Relaxed structures: TiTa3Co8

In TiTa3Co8, one Ta atom in 6 (next to 12 Co and 4 Ta) was replaced by Sc, Zr or Sn. All runs used one cell of 24 atoms, in which the atoms and the lattice relaxed.

TiTa3Co8 (P-4m2), spin-polarized, relaxed in r2SCAN+rVV10:
{"group": "P-4m2", "cell": {"a": 4.748, "c": 6.705}, "sites": [["Co", "4j", 0, 0.2511, 0.6231], ["Co", "4k", 0.2515, 0.5, 0.8729], ["Ta", "1a", 0, 0, 0], ["Ta", "2g", 0, 0.5, 0.2487], ["Ti", "1c", 0.5, 0.5, 0.5]]}

Sc substituting for Ta (next to 12 Co and 4 Ta) in TiTa3Co8 (P-4m2), 1 in 6, spin-polarized, relaxed in r2SCAN:
{"group": "I-42m", "cell": {"a": 6.747, "c": 13.479}, "sites": [["Co", "8i", 0.1256, 0.1256, 0.1885], ["Co", "8i", 0.1259, 0.1259, 0.6889], ["Co", "16j", 0.1239, 0.3754, 0.5636], ["Sc", "2a", 0, 0, 0], ["Ta", "2b", 0, 0, 0.5], ["Ta", "8i", 0.2447, 0.2447, 0.3732], ["Ti", "4d", 0, 0.5, 0.25]]}

Sc substituting for Ta (next to 12 Co and 4 Ta) in TiTa3Co8 (P-4m2), 1 in 6, spin-polarized, relaxed in PBEsol:
{"group": "I-42m", "cell": {"a": 6.632, "c": 13.27}, "sites": [["Co", "8i", 0.1253, 0.1253, 0.6874], ["Co", "8i", 0.1271, 0.1271, 0.1888], ["Co", "16j", 0.1216, 0.3732, 0.5636], ["Sc", "2a", 0, 0, 0], ["Ta", "2b", 0, 0, 0.5], ["Ta", "8i", 0.2493, 0.2493, 0.3718], ["Ti", "4d", 0, 0.5, 0.25]]}

Sc substituting for Ta (next to 12 Co and 4 Ta) in TiTa3Co8 (P-4m2), 1 in 6, spin-polarized, relaxed in r2SCAN+rVV10:
{"group": "I-42m", "cell": {"a": 6.725, "c": 13.436}, "sites": [["Co", "8i", 0.1257, 0.1257, 0.1885], ["Co", "8i", 0.1259, 0.1259, 0.6888], ["Co", "16j", 0.1239, 0.3754, 0.5635], ["Sc", "2a", 0, 0, 0], ["Ta", "2b", 0, 0, 0.5], ["Ta", "8i", 0.2452, 0.2452, 0.3731], ["Ti", "4d", 0, 0.5, 0.25]]}

Zr substituting for Ta (next to 12 Co and 4 Ta) in TiTa3Co8 (P-4m2), 1 in 6, spin-polarized, relaxed in r2SCAN:
{"group": "I-42m", "cell": {"a": 6.754, "c": 13.517}, "sites": [["Co", "8i", 0.1257, 0.1257, 0.1885], ["Co", "8i", 0.1261, 0.1261, 0.6892], ["Co", "16j", 0.123, 0.375, 0.5637], ["Ta", "2b", 0, 0, 0.5], ["Ta", "8i", 0.2432, 0.2432, 0.3722], ["Ti", "4d", 0, 0.5, 0.25], ["Zr", "2a", 0, 0, 0]]}

Zr substituting for Ta (next to 12 Co and 4 Ta) in TiTa3Co8 (P-4m2), 1 in 6, spin-polarized, relaxed in PBEsol:
{"group": "I-42m", "cell": {"a": 6.641, "c": 13.293}, "sites": [["Co", "8i", 0.1256, 0.1256, 0.6878], ["Co", "8i", 0.1269, 0.1269, 0.1886], ["Co", "16j", 0.1212, 0.3733, 0.5635], ["Ta", "2b", 0, 0, 0.5], ["Ta", "8i", 0.2469, 0.2469, 0.3705], ["Ti", "4d", 0, 0.5, 0.25], ["Zr", "2a", 0, 0, 0]]}

Zr substituting for Ta (next to 12 Co and 4 Ta) in TiTa3Co8 (P-4m2), 1 in 6, spin-polarized, relaxed in r2SCAN+rVV10:
{"group": "I-42m", "cell": {"a": 6.732, "c": 13.473}, "sites": [["Co", "8i", 0.1257, 0.1257, 0.1885], ["Co", "8i", 0.126, 0.126, 0.6891], ["Co", "16j", 0.123, 0.3749, 0.5637], ["Ta", "2b", 0, 0, 0.5], ["Ta", "8i", 0.2437, 0.2437, 0.3721], ["Ti", "4d", 0, 0.5, 0.25], ["Zr", "2a", 0, 0, 0]]}

Sn substituting for Ta (next to 12 Co and 4 Ta) in TiTa3Co8 (P-4m2), 1 in 6, spin-polarized, relaxed in r2SCAN:
{"group": "I-42m", "cell": {"a": 6.752, "c": 13.475}, "sites": [["Co", "8i", 0.125, 0.125, 0.689], ["Co", "8i", 0.126, 0.126, 0.1895], ["Co", "16j", 0.1228, 0.3754, 0.5639], ["Sn", "2a", 0, 0, 0], ["Ta", "2b", 0, 0, 0.5], ["Ta", "8i", 0.2448, 0.2448, 0.3734], ["Ti", "4d", 0, 0.5, 0.25]]}

Sn substituting for Ta (next to 12 Co and 4 Ta) in TiTa3Co8 (P-4m2), 1 in 6, spin-polarized, relaxed in PBEsol:
{"group": "I-42m", "cell": {"a": 6.638, "c": 13.277}, "sites": [["Co", "8i", 0.1246, 0.1246, 0.6882], ["Co", "8i", 0.1281, 0.1281, 0.1893], ["Co", "16j", 0.1204, 0.3719, 0.5645], ["Sn", "2a", 0, 0, 0], ["Ta", "2b", 0, 0, 0.5], ["Ta", "8i", 0.2479, 0.2479, 0.3719], ["Ti", "4d", 0, 0.5, 0.25]]}

Sn substituting for Ta (next to 12 Co and 4 Ta) in TiTa3Co8 (P-4m2), 1 in 6, spin-polarized, relaxed in r2SCAN+rVV10:
{"group": "I-42m", "cell": {"a": 6.73, "c": 13.433}, "sites": [["Co", "8i", 0.125, 0.125, 0.6889], ["Co", "8i", 0.1261, 0.1261, 0.1894], ["Co", "16j", 0.1229, 0.3753, 0.5638], ["Sn", "2a", 0, 0, 0], ["Ta", "2b", 0, 0, 0.5], ["Ta", "8i", 0.2452, 0.2452, 0.3733], ["Ti", "4d", 0, 0.5, 0.25]]}
